Relaxed structures: Ti2MoN3

In Ti2MoN3 at 12 GPa, every Ti atom was replaced by Zr or Hf. Each began in the structure of Ti2MoN3, and the atoms and the lattice relaxed at 12 GPa within its symmetry.

Zr2MoN3 (Immm), at 12 GPa, relaxed in r2SCAN (VASP):
{"group": "Immm", "cell": {"a": 3.128, "b": 4.456, "c": 9.462}, "sites": [["Mo", "2c", 0, 0, 0.5], ["N", "2b", 0, 0.5, 0.5], ["N", "4j", 0, 0.5, 0.1702], ["Zr", "4i", 0, 0, 0.1601]]}

Zr2MoN3 (Immm), at 12 GPa, relaxed in PBE (VASP):
{"group": "Immm", "cell": {"a": 3.132, "b": 4.461, "c": 9.458}, "sites": [["Mo", "2c", 0, 0, 0.5], ["N", "2b", 0, 0.5, 0.5], ["N", "4j", 0, 0.5, 0.1685], ["Zr", "4i", 0, 0, 0.1609]]}

Hf2MoN3 (Immm), at 12 GPa, relaxed in r2SCAN (VASP):
{"group": "Immm", "cell": {"a": 3.098, "b": 4.407, "c": 9.392}, "sites": [["Hf", "4i", 0, 0, 0.1595], ["Mo", "2c", 0, 0, 0.5], ["N", "2b", 0, 0.5, 0.5], ["N", "4j", 0, 0.5, 0.1746]]}

Hf2MoN3 (Immm), at 12 GPa, relaxed in PBE (VASP):
{"group": "Immm", "cell": {"a": 3.109, "b": 4.421, "c": 9.408}, "sites": [["Hf", "4i", 0, 0, 0.16], ["Mo", "2c", 0, 0, 0.5], ["N", "2b", 0, 0.5, 0.5], ["N", "4j", 0, 0.5, 0.1726]]}
